Orthorhombic BaSrP2F10 from first principles

This crystal was built from BaBF5 (Amm2) by replacing 50% of the Ba by Sr in an ordered pattern, then replacing B by P.

Method
The geometry is from r2SCAN (VASP, 520 eV cutoff) under symmetry constraints. Single-point runs followed with mBJ (VASP). Values from PBEsol (VASP) follow a separate relaxation.

Computing times, on virtual CPUs of a shared Intel Xeon server
Method | k-points | One run
r2SCAN (VASP) | 6×6×6 | 4.8 min on 16 CPUs
PBEsol (VASP) | 6×6×6 | 3.1 min on 8 CPUs
mBJ (VASP) | 6×6×6 | 7.5 min on 4 CPUs
One run is the wall time to compute the 14-atom cell from scratch, at fixed geometry with those k-points, plus any analysis of its bands, orbitals and charges, which differs between methods.

The cell's proportions changed by 33% as it relaxed. A machine-learned potential finds that this structure, once disturbed, distorts and gains at least 39 meV per atom. The formation energy's elemental references include orthorhombic P.

Structure
The crystal is orthorhombic (Imm2). Its primitive cell in extended XYZ format, in Å:
14
Lattice="0 -4.6895 0 6.3147 -2.3447 3.7502 -6.3147 2.3447 3.7502" pbc="T T T"
P 3.203 -4.689 5.022
P -3.203 0 5.022
F 0 0 2.172
F 0 -2.345 6.13
F 1.316 -4.689 4.976
F 1.36 -2.345 1.016
F -1.36 -2.345 1.016
F -1.316 0 4.976
F 3.102 -1.174 3.957
F -3.102 -1.174 3.957
F 3.102 -3.516 3.957
F -3.102 -3.516 3.957
Sr 0 0 7.199
Ba 0 -2.345 3.565

Properties
Method | Band gap (eV) | Formation energy (eV/atom) | Volume per atom (Å³) | Harmonic-mean electron mass (m_e)
r2SCAN | 4.65 | −3.088 | 15.86 | 1.710
mBJ | 6.64 | n/a | n/a | n/a
PBEsol | 4.28 | −2.906 | 16.43 | n/a

In r2SCAN the gap is indirect; the valence edge is mainly F p, P p and P s; the conduction edge is mainly P p and F p. The hybrid HSE06 in the program VASP has no result, as it relaxes the crystal to another structure.

Stability
At 0 K, the machine-learned potential PET-MAD-S 1.6+D3(BJ) finds it unstable, with imaginary vibration at the zone centre (down to 150i cm⁻¹).